Relaxed structures: AgSnTeSe

Films of AgSnTeSe with (11-20) faces were cut to different thicknesses. Each has the bulk's composition, and bare surfaces. The in-plane lattice was held at the bulk's, and all atoms relaxed.

The (11-20) surface of AgSnTeSe (R3m), 4.2 Å film, relaxed in PBE (VASP):
8
Lattice="7.1926 0 0 -2.4539 6.8504 0 0 0 15.1005" pbc="T T F"
Te 3.649 4.763 6.387
Sn 3.481 0.116 6.499
Se 1.174 2.011 6.664
Ag -1.196 3.386 7.212
Ag -2.423 6.811 7.888
Se -0.053 5.436 8.437
Sn 2.254 3.541 8.601
Te 4.876 1.338 8.713

The (11-20) surface of AgSnTeSe (R3m), 6.3 Å film, relaxed in PBE (VASP):
12
Lattice="7.1926 0 0 -2.4539 6.8504 0 0 0 17.2011" pbc="T T F"
Sn 0.745 6.783 6.451
Te 3.888 5.11 6.589
Se 1.095 1.927 6.74
Ag -1.162 3.358 6.752
Ag 0.127 0.103 8.601
Te 4.566 1.491 8.601
Sn 2.429 3.494 8.601
Se 0.162 5.084 8.601
Ag -1.162 3.358 10.449
Se 1.095 1.927 10.461
Te 3.888 5.11 10.612
Sn 0.745 6.783 10.75

The (11-20) surface of AgSnTeSe (R3m), 8.4 Å film, relaxed in PBE (VASP):
16
Lattice="7.1926 0 0 -2.4539 6.8504 0 0 0 19.3016" pbc="T T F"
Te 3.774 4.628 6.149
Se 1.189 1.972 6.511
Sn 3.5 0.02 6.661
Ag -1.054 3.412 6.83
Ag 6.694 0.169 7.276
Sn 2.324 3.469 8.418
Se 0.157 5.21 8.641
Te 4.825 1.671 8.769
Te 3.598 5.096 10.533
Se 1.384 1.784 10.66
Sn 3.551 0.044 10.883
Ag 5.467 3.595 12.026
Ag -2.281 6.838 12.472
Sn 2.273 3.445 12.641
Se -0.038 5.398 12.79
Te 5.001 1.203 13.153
